Relaxed structures: BaCuAsS4

One point defect at a time was put into BaCuAsS4: As-on-Cu antisite; As vacancy; S interstitial. The perfect cell has 28 atoms. Its lattice was held, and the atoms relaxed.

A neutral As-on-Cu antisite in BaCuAsS4 (I-4), 28-atom cell, relaxed in r2SCAN:
{"group": "I-4", "cell": {"a": 9.734, "c": 15.98}, "sites": [["As", "2a", 0, 0, 0], ["As", "8g", 0.2274, 0.7579, 0.6084], ["Ba", "4e", 0, 0, 0.251], ["Ba", "4f", 0, 0.5, 0.003], ["Cu", "2b", 0, 0, 0.5], ["Cu", "2c", 0, 0.5, 0.25], ["Cu", "2d", 0, 0.5, 0.75], ["S", "8g", 0.0066, 0.8072, 0.5792], ["S", "8g", 0.0377, 0.1786, 0.0794], ["S", "8g", 0.0502, 0.3042, 0.325], ["S", "8g", 0.0676, 0.3057, 0.8162]]}

A neutral As-on-Cu antisite in BaCuAsS4 (I-4), 28-atom cell, relaxed in PBEsol:
{"group": "I-4", "cell": {"a": 9.665, "c": 15.499}, "sites": [["As", "2a", 0, 0, 0], ["As", "8g", 0.233, 0.7534, 0.604], ["Ba", "4e", 0, 0, 0.2551], ["Ba", "4f", 0, 0.5, 0.0021], ["Cu", "2b", 0, 0, 0.5], ["Cu", "2c", 0, 0.5, 0.25], ["Cu", "2d", 0, 0.5, 0.75], ["S", "8g", 0.0066, 0.8047, 0.5775], ["S", "8g", 0.0304, 0.1818, 0.0825], ["S", "8g", 0.0524, 0.3055, 0.3254], ["S", "8g", 0.0601, 0.3042, 0.8184]]}

A neutral As-on-Cu antisite in BaCuAsS4 (I-4), 28-atom cell, relaxed in r2SCAN+D3(BJ)-ATM:
{"group": "I-4", "cell": {"a": 9.698, "c": 15.761}, "sites": [["As", "2a", 0, 0, 0], ["As", "8g", 0.2279, 0.7578, 0.607], ["Ba", "4e", 0, 0, 0.2515], ["Ba", "4f", 0, 0.5, 0.0029], ["Cu", "2b", 0, 0, 0.5], ["Cu", "2c", 0, 0.5, 0.25], ["Cu", "2d", 0, 0.5, 0.75], ["S", "8g", 0.0053, 0.8061, 0.5791], ["S", "8g", 0.0395, 0.1794, 0.0801], ["S", "8g", 0.0496, 0.3035, 0.3252], ["S", "8g", 0.0667, 0.3049, 0.8166]]}

A neutral As vacancy in BaCuAsS4 (I-4), 28-atom cell, spin-polarized, relaxed in r2SCAN:
27
Lattice="6.8833 6.8833 0 6.8833 -6.8833 0 6.8833 0 -7.9899" pbc="T T T"
Ba 13.935 -0.548 -7.78
S 8.821 -2.016 -6.906
S 12.11 -5.108 -6.434
As 10.318 -0.446 -6.428
S 16.771 -1.243 -6.33
S 11.875 -1.462 -5.269
S 9.133 1.135 -5.338
S 14.521 1.454 -5.189
As 17.956 0.147 -5.077
S 5.888 -1.392 -4.86
Cu 13.401 -0.302 -4.161
Ba 9.257 -3.162 -3.8
Ba 10.524 3.449 -3.807
Cu 8.09 0.718 -3.41
S 13.352 1.888 -3.446
S 5.258 2.458 -3.197
S 6.884 -1.123 -3.063
S 7.84 5.199 -3.008
As 6.604 3.622 -2.038
S 8.234 2.134 -1.554
S 8.515 -3.163 -0.755
Ba 7.517 -6.202 -0.515
S 11.307 1.773 -0.338
S 5.75 4.596 -0.274
S 4.075 0.494 -0.249
Cu 10.471 -2.549 -0.12
Cu 9.63 3.209 -0.109

A neutral As vacancy in BaCuAsS4 (I-4), 28-atom cell, spin-polarized, relaxed in PBEsol:
27
Lattice="6.8343 6.8343 0 6.8343 -6.8343 0 6.8343 0 -7.7496" pbc="T T T"
Ba 13.812 -0.563 -7.556
S 8.705 -2.045 -6.692
As 10.218 -0.463 -6.262
S 12.009 -4.921 -6.198
S 16.635 -1.111 -6.119
S 8.999 1.148 -5.246
S 11.783 -1.449 -5.063
S 14.532 1.374 -5.016
As 10.991 -6.555 -4.835
S 5.813 -1.329 -4.728
Cu 13.313 -0.281 -4.009
Ba 10.419 3.45 -3.794
Ba 9.267 -3.201 -3.661
S 13.277 1.911 -3.359
Cu 8.025 0.701 -3.314
S 5.223 2.245 -3.083
S 6.925 -1.192 -2.977
S 7.796 5.131 -2.939
As 6.554 3.548 -1.964
S 8.204 2.065 -1.491
S 8.424 -3.135 -0.712
Ba 7.442 -6.15 -0.487
S 11.284 1.807 -0.377
S 4.034 0.449 -0.343
S 5.672 4.556 -0.221
Cu 10.361 -2.469 -0.078
Cu 9.579 3.18 -0.12

A neutral As vacancy in BaCuAsS4 (I-4), 28-atom cell, spin-polarized, relaxed in r2SCAN+D3(BJ)-ATM:
27
Lattice="6.8572 6.8572 0 6.8572 -6.8572 0 6.8572 0 -7.8807" pbc="T T T"
Ba 13.862 -0.572 -7.689
S 8.776 -2.012 -6.798
S 12.037 -5.03 -6.323
As 10.277 -0.441 -6.348
S 16.686 -1.206 -6.241
S 9.102 1.157 -5.282
S 11.827 -1.457 -5.183
S 14.444 1.47 -5.167
As 17.872 0.173 -4.982
S 5.864 -1.362 -4.833
Cu 13.362 -0.295 -4.097
Ba 9.25 -3.187 -3.746
Ba 10.509 3.453 -3.736
Cu 8.062 0.716 -3.365
S 13.31 1.888 -3.4
S 5.254 2.409 -3.152
S 6.879 -1.143 -3.042
S 7.829 5.169 -2.965
As 6.588 3.596 -1.999
S 8.201 2.104 -1.507
S 8.468 -3.177 -0.727
Ba 7.476 -6.19 -0.484
S 11.295 1.788 -0.361
S 4.052 0.471 -0.295
S 5.718 4.571 -0.249
Cu 10.419 -2.548 -0.103
Cu 9.603 3.201 -0.102

A neutral S interstitial in BaCuAsS4 (I-4), 28-atom cell, relaxed in r2SCAN:
29
Lattice="6.8833 6.8833 0 6.8833 -6.8833 0 6.8833 0 -7.9899" pbc="T T T"
Ba 14.015 0.17 -7.798
S 18.274 1.208 -7.773
Cu 10.154 3.277 -7.8
Ba 14.078 6.354 -7.798
Cu 11.021 -3.506 -7.509
S 16.155 -1.848 -6.662
S 11.327 1.609 -6.712
S 9.738 -1.905 -6.431
As 17.406 -0.062 -6.157
As 10.208 0.124 -5.545
S 8.284 1.155 -5.264
S 15.934 1.228 -5.269
S 12.155 5.78 -5.09
S 13.838 -2.691 -3.855
Cu 6.886 0.01 -3.891
S 13.351 2.813 -3.889
Ba 10.193 3.506 -3.821
Ba 10.267 -3.318 -3.611
S 11.172 -0.162 -3.632
Cu 13.285 0.629 -3.544
S 14.683 -0.989 -3.049
S 8.159 -1.304 -2.496
S 5.515 1.257 -2.511
As 7.032 -3.119 -2.008
As 6.471 3.099 -1.922
S 8.433 -4.516 -1.023
S 5.252 -2.298 -0.99
S 11.878 -2.538 -0.9
S 8.35 2.918 -0.888

A neutral S interstitial in BaCuAsS4 (I-4), 28-atom cell, relaxed in PBEsol:
29
Lattice="6.8343 6.8343 0 6.8343 -6.8343 0 6.8343 0 -7.7496" pbc="T T T"
Cu 10.072 3.343 -7.588
Ba 7.019 -0.315 -7.495
Ba 13.799 0.089 -7.53
S 17.983 1.239 -7.498
Cu 10.627 -3.453 -7.44
S 11.22 1.661 -6.6
S 15.939 -1.88 -6.363
S 9.485 -1.87 -6.303
As 17.145 -0.064 -5.875
As 10.182 0.116 -5.425
S 8.288 1.19 -4.981
S 15.587 1.246 -5.008
S 12.029 5.74 -4.89
S 13.228 2.803 -3.88
Cu 13.641 0.593 -3.763
S 13.867 -2.726 -3.702
S 11.495 -0.251 -3.726
Cu 6.802 0.03 -3.748
Ba 10.149 3.45 -3.631
Ba 10.269 -3.239 -3.536
S 14.73 -1.095 -2.785
S 8.123 -1.259 -2.417
S 5.423 1.249 -2.412
As 6.983 -3.096 -1.997
As 6.476 3.045 -1.777
S 8.426 -4.48 -1.043
S 5.167 -2.296 -0.978
S 11.83 -2.455 -0.829
S 8.395 2.686 -0.774

A neutral S interstitial in BaCuAsS4 (I-4), 28-atom cell, relaxed in r2SCAN+D3(BJ)-ATM:
29
Lattice="6.8572 6.8572 0 6.8572 -6.8572 0 6.8572 0 -7.8807" pbc="T T T"
Ba 13.956 0.168 -7.666
S 18.2 1.182 -7.712
Cu 10.106 3.258 -7.69
Ba 14.036 6.329 -7.7
Cu 10.974 -3.514 -7.418
S 16.078 -1.852 -6.555
S 11.295 1.615 -6.603
S 9.708 -1.887 -6.347
As 17.345 -0.074 -6.081
As 10.165 0.134 -5.449
S 8.245 1.174 -5.193
S 15.891 1.233 -5.193
S 12.119 5.739 -5.025
S 13.312 2.813 -3.88
S 13.775 -2.689 -3.836
Cu 6.857 0.015 -3.833
Ba 10.159 3.483 -3.745
Ba 10.243 -3.298 -3.562
S 11.106 -0.138 -3.524
Cu 13.226 0.635 -3.495
S 14.631 -0.989 -3.04
S 8.146 -1.291 -2.454
S 5.474 1.243 -2.463
As 7.011 -3.104 -1.994
As 6.442 3.085 -1.894
S 8.4 -4.516 -1.019
S 5.229 -2.282 -0.985
S 11.833 -2.52 -0.87
S 8.324 2.905 -0.866
